Relaxed structures: WMo2S4Te2

Sheets with different numbers of layers were taken from layered WMo2S4Te2, stacked as in the bulk. Each sheet stands free in vacuum, and its atoms and in-plane lattice relaxed.

WMo2S4Te2 (Cm), relaxed in r2SCAN+D3(BJ) (our DFT code):
{"group": "Cm", "cell": {"a": 13.329, "b": 3.285, "c": 10.204, "beta": 124.43}, "sites": [["Mo", "2a", 0.1677, 0.5, 0.3329], ["Mo", "2a", 0.3316, 0, 0.6725], ["S", "2a", 0.0096, 0, 0.2337], ["S", "2a", 0.0491, 0.5, 0.8636], ["S", "2a", 0.3437, 0, 0.9165], ["S", "2a", 0.3787, 0.5, 0.5438], ["Te", "2a", 0.1396, 0.5, 0.5776], ["Te", "2a", 0.2484, 0, 0.1988], ["W", "2a", 0.0016, 0, 0.9946]]}

A sheet of WMo2S4Te2 (Cm), 1 layer, relaxed in HSE06+D3 (VASP):
9
Lattice="8.5269 0.0011 0 -0.6202 3.1914 0 0 0 17.0275" pbc="T T F"
Te 6.061 2.834 6.548
S 0.661 1.785 6.961
S 3.598 0.699 7.091
W 0.037 0.007 8.452
Mo 5.478 1.065 8.499
Mo 2.391 2.121 8.574
S 6.135 2.848 9.943
S 0.53 1.759 10.024
Te 3.676 0.714 10.481

A sheet of WMo2S4Te2 (Cm), 1 layer, relaxed in rVV10 (our DFT code):
9
Lattice="8.734 -0.0001 0 -0.6357 3.2713 0 0 0 17.0275" pbc="T T F"
Te 6.21 2.904 6.503
S 0.674 1.829 6.933
S 3.686 0.716 7.074
W 0.041 0.008 8.447
Mo 5.612 1.091 8.5
Mo 2.445 2.173 8.578
S 0.538 1.802 10.047
S 6.289 2.92 9.96
Te 3.764 0.732 10.53

A sheet of WMo2S4Te2 (Cm), 1 layer, relaxed in r2SCAN+D3(BJ) (our DFT code):
9
Lattice="8.6232 0.0024 0 -0.6267 3.2249 0 0 0 17.0275" pbc="T T F"
Te 6.134 2.865 6.538
S 0.667 1.803 6.957
S 3.639 0.707 7.094
W 0.04 0.008 8.449
Mo 5.542 1.077 8.499
Mo 2.414 2.142 8.578
S 6.21 2.88 9.94
S 0.531 1.777 10.025
Te 3.718 0.722 10.493

A sheet of WMo2S4Te2 (Cm), 2 layers, relaxed in HSE06+D3 (VASP):
18
Lattice="8.5255 0.001 0 -0.6201 3.1911 0 0 0 23.6907" pbc="T T F"
Te 6.085 2.838 6.517
S 0.681 1.788 6.934
S 3.617 0.703 7.055
W 0.059 0.011 8.426
Mo 5.495 1.068 8.463
Mo 2.414 2.125 8.542
S 6.147 2.85 9.905
S 0.557 1.764 9.997
Te 3.697 0.718 10.449
Te 7.069 1.374 13.242
S 1.664 0.323 13.652
S 3.99 2.431 13.792
W 0.424 1.738 15.145
Mo 5.869 2.796 15.196
Mo 3.396 0.66 15.267
S 7.144 1.388 16.641
S 1.537 0.299 16.717
Te 4.061 2.445 17.174

A sheet of WMo2S4Te2 (Cm), 2 layers, relaxed in rVV10 (our DFT code):
18
Lattice="8.7406 -0.0003 0 -0.6363 3.2741 0 0 0 23.6907" pbc="T T F"
Te 6.232 2.91 6.496
S 0.684 1.832 6.935
S 3.698 0.719 7.061
W 0.054 0.011 8.449
Mo 5.622 1.092 8.485
Mo 2.463 2.177 8.571
S 6.294 2.922 9.943
S 0.559 1.808 10.05
Te 3.781 0.735 10.524
Te 7.259 1.411 13.169
S 1.713 0.333 13.597
S 4.103 2.496 13.755
W 0.447 1.786 15.114
Mo 3.487 0.678 15.248
Mo 6.03 2.871 15.174
S 7.341 1.427 16.634
S 1.58 0.307 16.713
Te 4.172 2.51 17.198

A sheet of WMo2S4Te2 (Cm), 2 layers, relaxed in r2SCAN+D3(BJ) (our DFT code):
18
Lattice="8.6219 0.0022 0 -0.6267 3.2248 0 0 0 23.6907" pbc="T T F"
Te 6.161 2.871 6.547
S 0.687 1.807 6.973
S 3.658 0.711 7.097
W 0.063 0.012 8.466
Mo 5.558 1.08 8.5
Mo 2.439 2.147 8.586
S 6.221 2.882 9.939
S 0.561 1.782 10.043
Te 3.742 0.727 10.501
Te 7.15 1.389 13.192
S 1.679 0.326 13.605
S 4.036 2.458 13.758
W 0.429 1.757 15.1
Mo 3.428 0.666 15.231
Mo 5.937 2.827 15.158
S 7.231 1.405 16.598
S 1.547 0.301 16.676
Te 4.105 2.471 17.146
